Relaxed structures: FeAl6Ge2

In FeAl6Ge2, one Ge atom in 12 was replaced by Si, As or Pb. All runs used one cell of 54 atoms, in which the atoms and the lattice relaxed.

FeAl6Ge2 (P31m), relaxed in r2SCAN:
{"group": "P31m", "cell": {"a": 6.72, "c": 3.628}, "sites": [["Al", "3c", 0, 0.3638, 0.9999], ["Al", "3c", 0, 0.7579, 0.5002], ["Fe", "1a", 0, 0, 0.0002], ["Ge", "2b", "1/3", "2/3", 0.4998]]}

FeAl6Ge2 (P31m), relaxed in PBEsol:
{"group": "P31m", "cell": {"a": 6.73, "c": 3.604}, "sites": [["Al", "3c", 0, 0.3668, 0.9999], ["Al", "3c", 0, 0.7571, 0.5002], ["Fe", "1a", 0, 0, 0.0001], ["Ge", "2b", "1/3", "2/3", 0.4998]]}

FeAl6Ge2 (P31m), relaxed in HSE06:
{"group": "P31m", "cell": {"a": 6.73, "c": 3.613}, "sites": [["Al", "3c", 0, 0.2409, 0.4999], ["Al", "3c", 0, 0.6378, 0.0001], ["Fe", "1a", 0, 0, 0.9999], ["Ge", "2b", "1/3", "2/3", 0.5]]}

Si substituting for Ge in FeAl6Ge2 (P31m), 1 in 12, relaxed in r2SCAN (doubtful: the cells may differ in a second way, such as a distortion that only some of them made, so their differences needn't come from the stated change):
{"group": "R3", "cell": {"a": 11.635, "c": 21.69}, "sites": [["Al", "9b", 0.0892, 0.2069, 0.1675], ["Al", "9b", 0.0896, 0.2066, 0.3328], ["Al", "9b", 0.0903, 0.213, 0.9998], ["Al", "9b", 0.0907, 0.2122, 0.8332], ["Al", "9b", 0.0913, 0.2118, 0.6665], ["Al", "9b", 0.0916, 0.2126, 0.5003], ["Al", "9b", 0.1558, 0.7454, 0.4162], ["Al", "9b", 0.1563, 0.7448, 0.7497], ["Al", "9b", 0.1565, 0.7461, 0.084], ["Al", "9b", 0.1671, 0.7493, 0.5834], ["Al", "9b", 0.1678, 0.7514, 0.2501], ["Al", "9b", 0.1705, 0.7515, 0.9165], ["Fe", "9b", 0.001, 0.6669, 0.8377], ["Fe", "9b", 0.0012, 0.6672, 0.9956], ["Ge", "3a", 0, 0, 0.0822], ["Ge", "3a", 0, 0, 0.4179], ["Ge", "3a", 0, 0, 0.5832], ["Ge", "3a", 0, 0, 0.7501], ["Ge", "3a", 0, 0, 0.9165], ["Ge", "9b", 0.0002, 0.3344, 0.25], ["Ge", "9b", 0.0004, 0.3336, 0.4168], ["Si", "3a", 0, 0, 0.25]]}

Si substituting for Ge in FeAl6Ge2 (P31m), 1 in 12, relaxed in PBEsol (doubtful: the cells may differ in a second way, such as a distortion that only some of them made, so their differences needn't come from the stated change):
{"group": "R3", "cell": {"a": 11.65, "c": 21.578}, "sites": [["Al", "9b", 0.0876, 0.2067, 0.5007], ["Al", "9b", 0.088, 0.2065, 0.6661], ["Al", "9b", 0.0888, 0.2122, 0.3331], ["Al", "9b", 0.0892, 0.2115, 0.1666], ["Al", "9b", 0.0895, 0.211, 0.9999], ["Al", "9b", 0.0898, 0.2118, 0.8336], ["Al", "9b", 0.1572, 0.7459, 0.7496], ["Al", "9b", 0.1576, 0.7454, 0.083], ["Al", "9b", 0.1578, 0.7465, 0.4173], ["Al", "9b", 0.1661, 0.7489, 0.9167], ["Al", "9b", 0.1667, 0.7509, 0.5834], ["Al", "9b", 0.1692, 0.7506, 0.2499], ["Fe", "9b", 0.0008, 0.6669, 0.1702], ["Fe", "9b", 0.0011, 0.6671, 0.3298], ["Ge", "3a", 0, 0, 0.0835], ["Ge", "3a", 0, 0, 0.2498], ["Ge", "3a", 0, 0, 0.4154], ["Ge", "3a", 0, 0, 0.7513], ["Ge", "3a", 0, 0, 0.9167], ["Ge", "9b", 0.0001, 0.3342, 0.5833], ["Ge", "9b", 0.0003, 0.3336, 0.7501], ["Si", "3a", 0, 0, 0.5834]]}

Si substituting for Ge in FeAl6Ge2 (P31m), 1 in 12, relaxed in HSE06 (doubtful: the cells may differ in a second way, such as a distortion that only some of them made, so their differences needn't come from the stated change):
{"group": "R3", "cell": {"a": 11.645, "c": 21.604}, "sites": [["Al", "9b", 0.0899, 0.2078, 0.5006], ["Al", "9b", 0.0904, 0.2075, 0.6663], ["Al", "9b", 0.0911, 0.2133, 0.3332], ["Al", "9b", 0.0915, 0.2126, 0.1665], ["Al", "9b", 0.0918, 0.2123, 0], ["Al", "9b", 0.0922, 0.2128, 0.8336], ["Al", "9b", 0.1554, 0.7451, 0.7496], ["Al", "9b", 0.1557, 0.7445, 0.083], ["Al", "9b", 0.1561, 0.7457, 0.4173], ["Al", "9b", 0.1661, 0.7489, 0.9167], ["Al", "9b", 0.1668, 0.7509, 0.5834], ["Al", "9b", 0.1692, 0.7506, 0.2498], ["Fe", "9b", 0.0009, 0.6668, 0.1708], ["Fe", "9b", 0.0011, 0.6672, 0.3292], ["Ge", "3a", 0, 0, 0.0835], ["Ge", "3a", 0, 0, 0.2498], ["Ge", "3a", 0, 0, 0.4155], ["Ge", "3a", 0, 0, 0.7512], ["Ge", "3a", 0, 0, 0.9167], ["Ge", "9b", 0.0001, 0.3341, 0.5833], ["Ge", "9b", 0.0004, 0.3337, 0.7501], ["Si", "3a", 0, 0, 0.5833]]}

As substituting for Ge in FeAl6Ge2 (P31m), 1 in 12, relaxed in r2SCAN:
{"group": "R3", "cell": {"a": 11.617, "c": 21.867}, "sites": [["Al", "9b", 0.0897, 0.2097, 0.833], ["Al", "9b", 0.0899, 0.2109, 0.0002], ["Al", "9b", 0.0909, 0.2124, 0.167], ["Al", "9b", 0.091, 0.2102, 0.3333], ["Al", "9b", 0.0914, 0.2184, 0.6679], ["Al", "9b", 0.0919, 0.2179, 0.4986], ["Al", "9b", 0.1566, 0.7449, 0.0835], ["Al", "9b", 0.1567, 0.7441, 0.4156], ["Al", "9b", 0.1568, 0.7441, 0.7508], ["Al", "9b", 0.1638, 0.7477, 0.2501], ["Al", "9b", 0.1672, 0.7498, 0.5833], ["Al", "9b", 0.1677, 0.7515, 0.9165], ["As", "3a", 0, 0, 0.5834], ["Fe", "9b", 0.0001, 0.6675, 0.9963], ["Fe", "9b", 0.0006, 0.6667, 0.5036], ["Ge", "3a", 0, 0, 0.0835], ["Ge", "3a", 0, 0, 0.2496], ["Ge", "3a", 0, 0, 0.4172], ["Ge", "3a", 0, 0, 0.7497], ["Ge", "3a", 0, 0, 0.9169], ["Ge", "9b", 0.0002, 0.3332, 0.0834], ["Ge", "9b", 0.0031, 0.3359, 0.25]]}

As substituting for Ge in FeAl6Ge2 (P31m), 1 in 12, relaxed in PBEsol:
{"group": "R3", "cell": {"a": 11.628, "c": 21.746}, "sites": [["Al", "9b", 0.088, 0.209, 0.4998], ["Al", "9b", 0.0881, 0.2097, 0.6668], ["Al", "9b", 0.0888, 0.2107, 0.8335], ["Al", "9b", 0.0889, 0.2095, 0.0001], ["Al", "9b", 0.0894, 0.2154, 0.3344], ["Al", "9b", 0.0897, 0.2149, 0.1656], ["Al", "9b", 0.1581, 0.7458, 0.7501], ["Al", "9b", 0.1581, 0.7451, 0.4172], ["Al", "9b", 0.1581, 0.7452, 0.0826], ["Al", "9b", 0.163, 0.748, 0.9167], ["Al", "9b", 0.1658, 0.7493, 0.2499], ["Al", "9b", 0.1664, 0.7506, 0.5832], ["As", "3a", 0, 0, 0.2502], ["Fe", "9b", 0.0001, 0.6673, 0.6639], ["Fe", "9b", 0.0004, 0.6667, 0.1694], ["Ge", "3a", 0, 0, 0.084], ["Ge", "3a", 0, 0, 0.4162], ["Ge", "3a", 0, 0, 0.5834], ["Ge", "3a", 0, 0, 0.7501], ["Ge", "3a", 0, 0, 0.9166], ["Ge", "9b", 0.0001, 0.3331, 0.7501], ["Ge", "9b", 0.0025, 0.3355, 0.9167]]}

As substituting for Ge in FeAl6Ge2 (P31m), 1 in 12, relaxed in HSE06:
{"group": "R3", "cell": {"a": 11.621, "c": 21.8}, "sites": [["Al", "9b", 0.0904, 0.2097, 0.4996], ["Al", "9b", 0.0907, 0.2111, 0.667], ["Al", "9b", 0.0914, 0.2105, 0], ["Al", "9b", 0.0914, 0.2126, 0.8335], ["Al", "9b", 0.092, 0.2176, 0.3345], ["Al", "9b", 0.0923, 0.2171, 0.1655], ["Al", "9b", 0.1567, 0.745, 0.7502], ["Al", "9b", 0.1568, 0.7443, 0.4174], ["Al", "9b", 0.1568, 0.7445, 0.0823], ["Al", "9b", 0.1623, 0.7471, 0.9168], ["Al", "9b", 0.1655, 0.749, 0.25], ["Al", "9b", 0.1663, 0.7508, 0.5831], ["As", "3a", 0, 0, 0.2499], ["Fe", "9b", 0.0001, 0.6673, 0.6636], ["Fe", "9b", 0.0006, 0.6668, 0.1697], ["Ge", "3a", 0, 0, 0.0835], ["Ge", "3a", 0, 0, 0.4163], ["Ge", "3a", 0, 0, 0.5836], ["Ge", "3a", 0, 0, 0.7502], ["Ge", "3a", 0, 0, 0.9163], ["Ge", "9b", 0.0001, 0.3331, 0.7501], ["Ge", "9b", 0.0032, 0.3362, 0.9166]]}

Pb substituting for Ge in FeAl6Ge2 (P31m), 1 in 12, relaxed in r2SCAN (doubtful: the cells may differ in a second way, such as a distortion that only some of them made, so their differences needn't come from the stated change):
{"group": "R3", "cell": {"a": 11.724, "c": 21.822}, "sites": [["Al", "9b", 0.0878, 0.2128, 0.8318], ["Al", "9b", 0.0881, 0.213, 0.0004], ["Al", "9b", 0.0912, 0.2095, 0.1674], ["Al", "9b", 0.0938, 0.2088, 0.335], ["Al", "9b", 0.0976, 0.2326, 0.667], ["Al", "9b", 0.1002, 0.2323, 0.4988], ["Al", "9b", 0.1434, 0.7428, 0.2506], ["Al", "9b", 0.1559, 0.7379, 0.5829], ["Al", "9b", 0.1615, 0.7518, 0.9166], ["Al", "9b", 0.1653, 0.7445, 0.4143], ["Al", "9b", 0.1681, 0.7515, 0.085], ["Al", "9b", 0.1706, 0.7501, 0.7509], ["Fe", "9b", 0.0024, 0.6631, 0.6715], ["Fe", "9b", 0.0047, 0.671, 0.8285], ["Ge", "3a", 0, 0, 0.082], ["Ge", "3a", 0, 0, 0.2527], ["Ge", "3a", 0, 0, 0.4267], ["Ge", "3a", 0, 0, 0.7408], ["Ge", "3a", 0, 0, 0.9139], ["Ge", "9b", 0.0001, 0.3358, 0.0829], ["Ge", "9b", 0.0037, 0.3364, 0.2498], ["Pb", "3a", 0, 0, 0.5835]]}

Pb substituting for Ge in FeAl6Ge2 (P31m), 1 in 12, relaxed in PBEsol (doubtful: the cells may differ in a second way, such as a distortion that only some of them made, so their differences needn't come from the stated change):
{"group": "R3", "cell": {"a": 11.73, "c": 21.708}, "sites": [["Al", "9b", 0.0868, 0.2105, 0.832], ["Al", "9b", 0.0873, 0.212, 0.0003], ["Al", "9b", 0.0892, 0.209, 0.1671], ["Al", "9b", 0.091, 0.2071, 0.3348], ["Al", "9b", 0.0952, 0.2287, 0.6673], ["Al", "9b", 0.0974, 0.2289, 0.4987], ["Al", "9b", 0.1457, 0.7447, 0.2506], ["Al", "9b", 0.1566, 0.7398, 0.583], ["Al", "9b", 0.1615, 0.7513, 0.9164], ["Al", "9b", 0.1654, 0.7457, 0.4144], ["Al", "9b", 0.1675, 0.7511, 0.0849], ["Al", "9b", 0.1693, 0.7496, 0.7509], ["Fe", "9b", 0.0019, 0.6635, 0.6711], ["Fe", "9b", 0.0037, 0.6703, 0.829], ["Ge", "3a", 0, 0, 0.082], ["Ge", "3a", 0, 0, 0.2517], ["Ge", "3a", 0, 0, 0.4249], ["Ge", "3a", 0, 0, 0.7426], ["Ge", "3a", 0, 0, 0.915], ["Ge", "9b", 0, 0.335, 0.0831], ["Ge", "9b", 0.0027, 0.3357, 0.2499], ["Pb", "3a", 0, 0, 0.5832]]}

Pb substituting for Ge in FeAl6Ge2 (P31m), 1 in 12, relaxed in HSE06 (doubtful: the cells may differ in a second way, such as a distortion that only some of them made, so their differences needn't come from the stated change):
{"group": "R3", "cell": {"a": 11.73, "c": 21.726}, "sites": [["Al", "9b", 0.0886, 0.2126, 0.8319], ["Al", "9b", 0.0894, 0.2132, 0.0003], ["Al", "9b", 0.0916, 0.2103, 0.1673], ["Al", "9b", 0.0937, 0.2096, 0.3348], ["Al", "9b", 0.0974, 0.2322, 0.667], ["Al", "9b", 0.0998, 0.2322, 0.499], ["Al", "9b", 0.1441, 0.7429, 0.2506], ["Al", "9b", 0.1554, 0.7382, 0.583], ["Al", "9b", 0.1606, 0.7509, 0.9165], ["Al", "9b", 0.1649, 0.7447, 0.4142], ["Al", "9b", 0.1672, 0.7507, 0.085], ["Al", "9b", 0.1693, 0.7494, 0.7511], ["Fe", "9b", 0.0022, 0.6636, 0.6714], ["Fe", "9b", 0.0041, 0.6707, 0.8287], ["Ge", "3a", 0, 0, 0.0819], ["Ge", "3a", 0, 0, 0.2526], ["Ge", "3a", 0, 0, 0.4269], ["Ge", "3a", 0, 0, 0.7405], ["Ge", "3a", 0, 0, 0.9138], ["Ge", "9b", 0.0001, 0.3354, 0.083], ["Ge", "9b", 0.0029, 0.336, 0.2499], ["Pb", "3a", 0, 0, 0.5835]]}
